Relaxed structures: Au3In2

A uniaxial stress strained Au3In2 along [11-20]. Positive strain is tensile. The atoms and the rest of the lattice relaxed, so that the only stress is the imposed one.

Au3In2 (P-3m1), -1% uniaxial strain along [11-20], relaxed in PBE (VASP):
{"group": "C2/m", "cell": {"a": 8.217, "b": 4.649, "c": 5.764, "beta": 90.7}, "sites": [["Au", "2a", 0, 0, 0], ["Au", "4i", 0.1698, 0.5, 0.8084], ["In", "4i", 0.1614, 0.5, 0.3204]]}

Au3In2 (P-3m1), -0.5% uniaxial strain along [11-20], relaxed in PBE (VASP):
{"group": "C2/m", "cell": {"a": 8.174, "b": 4.672, "c": 5.762, "beta": 90.3}, "sites": [["Au", "2a", 0, 0, 0], ["Au", "4i", 0.1684, 0.5, 0.8086], ["In", "4i", 0.1638, 0.5, 0.3206]]}

Au3In2 (P-3m1), +0.5% uniaxial strain along [11-20], relaxed in PBE (VASP):
{"group": "C2/m", "cell": {"a": 8.094, "b": 4.719, "c": 5.762, "beta": 90.25}, "sites": [["Au", "2a", 0, 0, 0], ["Au", "4i", 0.1647, 0.5, 0.1914], ["In", "4i", 0.1698, 0.5, 0.6794]]}

Au3In2 (P-3m1), +1% uniaxial strain along [11-20], relaxed in PBE (VASP):
{"group": "C2/m", "cell": {"a": 8.056, "b": 4.743, "c": 5.761, "beta": 90.5}, "sites": [["Au", "2a", 0, 0, 0], ["Au", "4i", 0.1627, 0.5, 0.1914], ["In", "4i", 0.1728, 0.5, 0.6794]]}

Au3In2 (P-3m1), +1% uniaxial strain along [11-20], other dimensions held, relaxed in PBE (VASP):
{"group": "C2/m", "cell": {"a": 8.133, "b": 4.743, "c": 5.761, "beta": 90.0}, "sites": [["Au", "2a", 0, 0, 0], ["Au", "4i", 0.1643, 0.5, 0.8077], ["In", "4i", 0.1704, 0.5, 0.319]]}
